Relaxed structures: Zn2SeTe

One point defect at a time was put into Zn2SeTe: Te-on-Zn antisite (next to 4 Te); Se vacancy (site 2 of 2). The perfect cell has 24 atoms. Its lattice was held, and the atoms relaxed.

Zn2SeTe (Pmm2), relaxed in r2SCAN-L (VASP):
{"group": "Pmm2", "cell": {"a": 4.18, "b": 12.578, "c": 5.888}, "sites": [["Se", "1c", 0.5, 0, 0.7545], ["Se", "2g", 0, 0.1547, 0.2522], ["Te", "1b", 0, 0.5, 0.2478], ["Te", "2h", 0.5, 0.322, 0.7488], ["Zn", "1a", 0, 0, 0.5179], ["Zn", "1d", 0.5, 0.5, 0.9809], ["Zn", "2g", 0, 0.3196, 0.4808], ["Zn", "2h", 0.5, 0.154, 0.0177]]}

A neutral Te-on-Zn antisite (next to 4 Te) in Zn2SeTe (Pmm2), 24-atom cell, spin-polarized, relaxed in r2SCAN (our DFT code):
{"group": "Amm2", "cell": {"a": 12.536, "b": 8.341, "c": 11.726}, "sites": [["Se", "2a", 0, 0, 0.3698], ["Se", "2a", 0, 0, 0.877], ["Se", "8f", 0.1516, 0.2463, 0.6233], ["Te", "2b", 0.5, 0, 0.8374], ["Te", "4c", 0.2792, 0, 0.8937], ["Te", "4c", 0.3247, 0, 0.3635], ["Te", "4e", 0.5, 0.245, 0.6126], ["Zn", "2b", 0.5, 0, 0.2377], ["Zn", "4c", 0.14, 0, 0.7317], ["Zn", "4c", 0.1529, 0, 0.2382], ["Zn", "4d", 0, 0.2465, 0.4896], ["Zn", "8f", 0.3159, 0.2376, 0.5066]]}

A neutral Te-on-Zn antisite (next to 4 Te) in Zn2SeTe (Pmm2), 24-atom cell, spin-polarized, relaxed in PBEsol (our DFT code):
{"group": "Amm2", "cell": {"a": 12.455, "b": 8.28, "c": 11.648}, "sites": [["Se", "2a", 0, 0, 0.3689], ["Se", "2a", 0, 0, 0.8768], ["Se", "8f", 0.1523, 0.247, 0.6221], ["Te", "2b", 0.5, 0, 0.8431], ["Te", "4c", 0.2766, 0, 0.8949], ["Te", "4c", 0.3254, 0, 0.3626], ["Te", "4e", 0.5, 0.239, 0.6169], ["Zn", "2b", 0.5, 0, 0.2364], ["Zn", "4c", 0.1393, 0, 0.7296], ["Zn", "4c", 0.1531, 0, 0.2375], ["Zn", "4d", 0, 0.246, 0.489], ["Zn", "8f", 0.3182, 0.2374, 0.5063]]}

A neutral Se vacancy (site 2 of 2) in Zn2SeTe (Pmm2), 24-atom cell, relaxed in r2SCAN (our DFT code):
{"group": "Amm2", "cell": {"a": 12.536, "b": 8.341, "c": 11.726}, "sites": [["Se", "2a", 0, 0, 0.3688], ["Se", "8f", 0.157, 0.248, 0.6254], ["Te", "4c", 0.307, 0, 0.8652], ["Te", "4c", 0.3226, 0, 0.3727], ["Te", "4e", 0.5, 0.2493, 0.1207], ["Zn", "2b", 0.5, 0, 0.2543], ["Zn", "2b", 0.5, 0, 0.7557], ["Zn", "4c", 0.1014, 0, 0.7593], ["Zn", "4c", 0.1567, 0, 0.2361], ["Zn", "4d", 0, 0.2103, 0.5134], ["Zn", "8f", 0.319, 0.2447, 0.0028]]}

A neutral Se vacancy (site 2 of 2) in Zn2SeTe (Pmm2), 24-atom cell, relaxed in PBEsol (our DFT code):
{"group": "Amm2", "cell": {"a": 12.455, "b": 8.28, "c": 11.648}, "sites": [["Se", "2a", 0, 0, 0.368], ["Se", "8f", 0.1575, 0.2467, 0.6262], ["Te", "4c", 0.3066, 0, 0.8643], ["Te", "4c", 0.3227, 0, 0.3728], ["Te", "4e", 0.5, 0.2494, 0.1205], ["Zn", "2b", 0.5, 0, 0.2544], ["Zn", "2b", 0.5, 0, 0.7563], ["Zn", "4c", 0.1017, 0, 0.7592], ["Zn", "4c", 0.1567, 0, 0.236], ["Zn", "4d", 0, 0.2113, 0.5127], ["Zn", "8f", 0.3191, 0.2444, 0.0029]]}

A neutral Se vacancy (site 2 of 2) in Zn2SeTe (Pmm2), 24-atom cell, relaxed in r2SCAN-L (VASP):
{"group": "Amm2", "cell": {"a": 12.578, "b": 8.36, "c": 11.777}, "sites": [["Se", "2a", 0, 0, 0.367], ["Se", "8f", 0.1566, 0.2469, 0.6251], ["Te", "4c", 0.3071, 0, 0.8659], ["Te", "4c", 0.3223, 0, 0.3727], ["Te", "4e", 0.5, 0.2493, 0.1212], ["Zn", "2b", 0.5, 0, 0.2548], ["Zn", "2b", 0.5, 0, 0.7556], ["Zn", "4c", 0.1009, 0, 0.7612], ["Zn", "4c", 0.1573, 0, 0.2344], ["Zn", "4d", 0, 0.2106, 0.5113], ["Zn", "8f", 0.3192, 0.245, 0.0037]]}
